Relaxed structures: InGa5As3Sb3

In InGa5As3Sb3, one Ga atom in 10 (site 5 of 5) was replaced by Cd, Hg or Pb. All runs used one cell of 24 atoms, in which the atoms and the lattice relaxed.

InGa5As3Sb3 (Pm), relaxed in optPBE-vdW (VASP):
{"group": "Pm", "cell": {"a": 7.483, "b": 4.29, "c": 10.569, "beta": 90.0}, "sites": [["As", "1a", 0.6686, 0, 0.9152], ["As", "1a", 0.9976, 0, 0.2468], ["As", "1b", 0.1652, 0.5, 0.9387], ["Ga", "1a", 0.3208, 0, 0.3214], ["Ga", "1a", 0.6676, 0, 0.6758], ["Ga", "1a", 0.9969, 0, 0.0049], ["Ga", "1b", 0.503, 0.5, 0.9871], ["Ga", "1b", 0.8444, 0.5, 0.3251], ["In", "1b", 0.1638, 0.5, 0.688], ["Sb", "1a", 0.3433, 0, 0.577], ["Sb", "1b", 0.5031, 0.5, 0.2403], ["Sb", "1b", 0.8257, 0.5, 0.5797]]}

InGa5As3Sb3 (Pm), relaxed in HSE06 (our DFT code):
{"group": "Pm", "cell": {"a": 7.342, "b": 4.226, "c": 10.396, "beta": 90.02}, "sites": [["As", "1a", 0.6686, 0, 0.9142], ["As", "1a", 0.9976, 0, 0.2472], ["As", "1b", 0.1643, 0.5, 0.9371], ["Ga", "1a", 0.3209, 0, 0.3225], ["Ga", "1a", 0.6681, 0, 0.6745], ["Ga", "1a", 0.9969, 0, 0.0058], ["Ga", "1b", 0.5028, 0.5, 0.9879], ["Ga", "1b", 0.8445, 0.5, 0.3257], ["In", "1b", 0.1651, 0.5, 0.6866], ["Sb", "1a", 0.3426, 0, 0.5774], ["Sb", "1b", 0.5026, 0.5, 0.241], ["Sb", "1b", 0.8259, 0.5, 0.58]]}

Cd substituting for Ga (site 5 of 5) in InGa5As3Sb3 (Pm), 1 in 10, relaxed in r2SCAN (our DFT code):
24
Lattice="0 8.4714 0 -7.3246 4.2357 0.0211 -0.0297 -4.2357 10.4816" pbc="T T T"
Ga -0.005 0.034 0.065
Ga -0.005 4.201 0.065
Sb -3.656 2.118 2.546
Sb -3.655 6.354 2.52
As -7.313 4.318 2.562
As -7.313 8.39 2.562
Ga -4.985 4.278 3.345
Ga -4.985 8.429 3.345
Ga -1.108 2.118 3.362
Cd -1.059 6.354 3.417
Sb -4.835 4.245 6.021
Sb -4.835 8.462 6.021
Sb -1.329 2.118 6.05
Sb -1.369 6.354 6.149
Ga -2.453 0.012 7.166
In -6.154 2.118 7.201
Ga -2.453 4.224 7.166
In -6.157 6.354 7.245
As -2.47 0.016 9.636
As -2.47 4.22 9.636
As -6.14 2.118 9.784
As -6.16 6.354 9.854
Ga -3.697 2.118 10.405
Ga -3.678 6.354 10.389

Cd substituting for Ga (site 5 of 5) in InGa5As3Sb3 (Pm), 1 in 10, relaxed in PBEsol (our DFT code):
24
Lattice="0 8.4372 0 -7.2976 4.2186 0.0187 -0.0264 -4.2186 10.4442" pbc="T T T"
Ga -0.007 0.033 0.061
Ga -0.007 4.185 0.061
Sb -3.645 2.109 2.539
Sb -3.628 6.328 2.518
As -7.292 4.293 2.553
As -7.292 8.363 2.553
Ga -4.968 4.263 3.33
Ga -4.968 8.393 3.33
Ga -1.107 2.109 3.351
Cd -1.051 6.328 3.405
Sb -1.321 2.109 6.024
Sb -4.812 4.227 5.995
Sb -4.812 8.429 5.995
Sb -1.365 6.328 6.115
Ga -2.44 0.014 7.142
Ga -2.44 4.205 7.142
In -6.133 2.109 7.172
In -6.131 6.328 7.217
As -2.456 0.016 9.606
As -2.456 4.203 9.606
As -6.113 2.109 9.749
As -6.135 6.328 9.819
Ga -3.66 6.328 10.348
Ga -3.678 2.109 10.368

Cd substituting for Ga (site 5 of 5) in InGa5As3Sb3 (Pm), 1 in 10, relaxed in optPBE-vdW (VASP):
24
Lattice="0 8.6239 0 -7.4561 4.312 0.0192 -0.027 -4.312 10.672" pbc="T T T"
Ga -0.004 0.035 0.064
Ga -0.004 4.277 0.064
Sb -3.724 2.156 2.596
As -7.445 4.39 2.609
Sb -3.711 6.468 2.569
As -7.445 8.545 2.609
Ga -1.13 2.156 3.425
Ga -5.071 4.359 3.405
Ga -5.071 8.577 3.405
Cd -1.078 6.468 3.486
Sb -4.919 4.321 6.13
Sb -4.919 8.615 6.13
Sb -1.349 2.156 6.161
Sb -1.396 6.468 6.258
Ga -2.494 0.013 7.296
In -6.267 2.156 7.32
Ga -2.494 4.299 7.296
In -6.264 6.468 7.368
As -2.512 0.016 9.812
As -2.512 4.296 9.812
As -6.245 2.156 9.949
As -6.267 6.468 10.023
Ga -3.761 2.156 10.597
Ga -3.741 6.468 10.581

Cd substituting for Ga (site 5 of 5) in InGa5As3Sb3 (Pm), 1 in 10, relaxed in HSE06 (our DFT code):
24
Lattice="0 8.4426 0 -7.3182 4.2213 0.015 -0.0208 -4.2213 10.5472" pbc="T T T"
Ga -0.003 0.036 0.076
Ga -0.003 4.186 0.076
Sb -3.65 6.332 2.531
Sb -3.655 2.111 2.562
As -7.305 4.297 2.572
As -7.305 8.367 2.572
Ga -1.11 2.111 3.377
Ga -4.981 4.268 3.361
Cd -1.076 6.332 3.44
Ga -4.981 8.396 3.361
Sb -4.813 4.231 6.048
Sb -4.813 8.433 6.048
Sb -1.318 2.111 6.078
Sb -1.359 6.332 6.178
Ga -2.437 0.011 7.223
In -6.147 2.111 7.235
Ga -2.437 4.211 7.223
In -6.146 6.332 7.281
As -2.456 0.017 9.698
As -2.456 4.204 9.698
As -6.128 2.111 9.817
As -6.147 6.332 9.891
Ga -3.696 2.111 10.482
Ga -3.667 6.332 10.465

Hg substituting for Ga (site 5 of 5) in InGa5As3Sb3 (Pm), 1 in 10, relaxed in r2SCAN (our DFT code):
24
Lattice="0 8.4727 0 -7.3315 4.2363 0.0228 -0.0321 -4.2363 10.4725" pbc="T T T"
Ga -0.005 0.031 0.061
Ga -0.005 4.205 0.061
Sb -3.659 2.118 2.544
Sb -3.677 6.354 2.516
As -7.321 4.316 2.563
As -7.321 8.393 2.563
Ga -1.115 2.118 3.369
Ga -4.99 4.268 3.356
Hg -1.076 6.354 3.418
Ga -4.99 8.441 3.356
Sb -1.329 2.118 6.049
Sb -4.84 4.249 6.024
Sb -4.84 8.46 6.024
Sb -1.362 6.354 6.143
Ga -2.458 0.012 7.15
In -6.152 2.118 7.193
Ga -2.458 4.224 7.15
In -6.168 6.354 7.237
As -2.471 0.013 9.624
As -2.471 4.223 9.624
As -6.146 2.118 9.78
As -6.166 6.354 9.847
Ga -3.695 2.118 10.387
Ga -3.683 6.354 10.377

Hg substituting for Ga (site 5 of 5) in InGa5As3Sb3 (Pm), 1 in 10, relaxed in PBEsol (our DFT code):
24
Lattice="0 8.4384 0 -7.3026 4.2192 0.0209 -0.0294 -4.2192 10.4411" pbc="T T T"
Ga -0.006 0.031 0.058
Ga -0.006 4.188 0.058
Sb -3.645 2.11 2.538
Sb -3.651 6.329 2.511
As -7.296 4.294 2.555
As -7.296 8.364 2.555
Ga -4.971 4.253 3.345
Ga -4.971 8.405 3.345
Ga -1.112 2.11 3.36
Hg -1.065 6.329 3.399
Sb -1.321 2.11 6.027
Sb -4.816 4.23 6.003
Sb -4.816 8.428 6.003
Sb -1.361 6.329 6.107
Ga -2.443 0.013 7.133
Ga -2.443 4.206 7.133
In -6.135 2.11 7.168
In -6.139 6.329 7.217
As -2.457 0.013 9.6
As -2.457 4.206 9.6
As -6.12 2.11 9.749
As -6.14 6.329 9.819
Ga -3.664 6.329 10.345
Ga -3.679 2.11 10.356

Hg substituting for Ga (site 5 of 5) in InGa5As3Sb3 (Pm), 1 in 10, relaxed in optPBE-vdW (VASP):
24
Lattice="0 8.6297 0 -7.4637 4.3149 0.0226 -0.0318 -4.3149 10.6684" pbc="T T T"
Ga -0.003 0.033 0.057
Ga -0.003 4.282 0.057
Sb -3.728 2.157 2.596
As -7.451 4.398 2.609
Sb -3.736 6.472 2.566
As -7.451 8.547 2.609
Ga -1.139 2.157 3.434
Ga -5.076 4.351 3.421
Ga -5.076 8.594 3.421
Hg -1.088 6.472 3.486
Sb -4.928 4.326 6.139
Sb -4.928 8.618 6.139
Sb -1.352 2.157 6.164
Sb -1.396 6.472 6.258
Ga -2.502 0.014 7.287
In -6.271 2.157 7.316
Ga -2.502 4.3 7.287
In -6.277 6.472 7.366
As -2.516 0.015 9.807
As -2.516 4.3 9.807
As -6.254 2.157 9.948
As -6.276 6.472 10.023
Ga -3.763 2.157 10.587
Ga -3.748 6.472 10.577

Hg substituting for Ga (site 5 of 5) in InGa5As3Sb3 (Pm), 1 in 10, relaxed in HSE06 (our DFT code):
24
Lattice="0 8.4339 0 -7.3169 4.217 0.0137 -0.0189 -4.217 10.5431" pbc="T T T"
Ga -0.003 0.034 0.078
Ga -0.003 4.183 0.078
Sb -3.678 6.325 2.515
Sb -3.648 2.108 2.563
As -7.303 4.289 2.574
As -7.303 8.362 2.574
Ga -1.109 2.108 3.392
Ga -4.978 4.251 3.38
Hg -1.108 6.325 3.415
Ga -4.978 8.4 3.38
Sb -1.31 2.108 6.084
Sb -4.805 4.229 6.054
Sb -1.347 6.325 6.149
Sb -4.805 8.422 6.054
Ga -2.427 0.004 7.213
In -6.144 2.108 7.223
Ga -2.427 4.213 7.213
In -6.141 6.325 7.279
As -2.45 0.015 9.691
As -2.45 4.202 9.691
As -6.13 2.108 9.806
As -6.142 6.325 9.891
Ga -3.696 2.108 10.466
Ga -3.661 6.325 10.464

Pb substituting for Ga (site 5 of 5) in InGa5As3Sb3 (Pm), 1 in 10, relaxed in r2SCAN (our DFT code):
24
Lattice="0 8.5801 0 -7.4145 4.29 0.0079 -0.0112 -4.29 10.4788" pbc="T T T"
Sb -3.693 2.145 2.515
As -7.34 4.466 2.515
Sb -3.829 6.435 2.467
As -7.34 8.404 2.515
Ga -1.167 2.145 3.417
Ga -5.014 4.287 3.394
Pb -1.116 6.435 3.438
Ga -5.014 8.583 3.394
Sb -1.305 2.145 6.088
Sb -4.891 4.311 6.053
Sb -4.891 8.559 6.053
Sb -1.348 6.435 6.333
Ga -2.509 0.053 7.124
Ga -2.509 4.237 7.124
In -6.152 2.145 7.165
In -6.204 6.435 7.217
As -2.484 0.011 9.619
As -2.484 4.279 9.619
As -6.183 2.145 9.77
As -6.211 6.435 9.842
Ga -3.711 2.145 10.327
Ga -3.71 6.435 10.34
Ga -0.017 -4.261 10.473
Ga -0.017 -0.029 10.473

Pb substituting for Ga (site 5 of 5) in InGa5As3Sb3 (Pm), 1 in 10, relaxed in PBEsol (our DFT code):
24
Lattice="0 8.542 0 -7.3932 4.271 0.0019 -0.0027 -4.271 10.4437" pbc="T T T"
Sb -3.841 6.407 2.449
Sb -3.672 2.136 2.5
As -7.322 4.433 2.502
As -7.322 8.38 2.502
Ga -1.16 2.136 3.406
Ga -5.003 4.253 3.382
Pb -1.141 6.407 3.424
Ga -5.003 8.56 3.382
Sb -4.865 4.299 6.029
Sb -4.865 8.515 6.029
Sb -1.29 2.136 6.063
Sb -1.319 6.407 6.31
Ga -2.489 0.052 7.096
In -6.111 2.136 7.144
Ga -2.489 4.219 7.096
In -6.183 6.407 7.195
As -2.466 0.008 9.584
As -2.466 4.263 9.584
As -6.162 2.136 9.745
As -6.183 6.407 9.81
Ga -3.69 2.136 10.279
Ga -3.687 6.407 10.297
Ga -0.015 -4.248 10.435
Ga -0.015 -0.023 10.435

Pb substituting for Ga (site 5 of 5) in InGa5As3Sb3 (Pm), 1 in 10, relaxed in optPBE-vdW (VASP):
24
Lattice="0 8.7259 0 -7.5558 4.3629 0.0022 -0.0031 -4.3629 10.6691" pbc="T T T"
Sb -3.923 6.544 2.508
Sb -3.752 2.181 2.556
As -7.481 4.523 2.56
As -7.481 8.566 2.56
Ga -1.185 2.181 3.483
Ga -5.108 4.344 3.457
Pb -1.17 6.544 3.504
Ga -5.108 8.744 3.457
Sb -1.317 2.181 6.199
Sb -4.977 4.389 6.164
Sb -4.977 8.7 6.164
Sb -1.351 6.544 6.448
Ga -2.548 0.054 7.243
Ga -2.548 4.309 7.243
In -6.251 2.181 7.29
In -6.319 6.544 7.342
As -2.522 0.009 9.787
As -2.522 4.354 9.787
As -6.294 2.181 9.944
As -6.316 6.544 10.011
Ga -3.771 2.181 10.509
Ga -3.77 6.544 10.525
Ga -0.012 -4.339 10.66
Ga -0.012 -0.024 10.66

Pb substituting for Ga (site 5 of 5) in InGa5As3Sb3 (Pm), 1 in 10, relaxed in HSE06 (our DFT code):
24
Lattice="0 8.6061 0 -7.4016 4.3031 0.0215 -0.0303 -4.3031 10.4937" pbc="T T T"
Sb -3.706 2.152 2.538
As -7.335 4.497 2.532
Sb -3.793 6.455 2.501
As -7.335 8.412 2.532
Ga -1.176 2.152 3.428
Ga -5.008 4.315 3.409
Pb -1.074 6.455 3.437
Ga -5.008 8.594 3.409
Sb -1.32 2.152 6.104
Sb -4.909 4.318 6.072
Sb -4.909 8.591 6.072
Sb -1.38 6.455 6.324
Ga -2.521 0.051 7.138
Ga -2.521 4.252 7.138
In -6.177 2.152 7.171
In -6.203 6.455 7.229
As -2.497 0.011 9.637
As -2.497 4.292 9.637
As -6.184 2.152 9.775
As -6.222 6.455 9.856
Ga -3.718 2.152 10.369
Ga -3.72 6.455 10.373
Ga -0.031 -4.264 10.491
Ga -0.031 -0.039 10.491
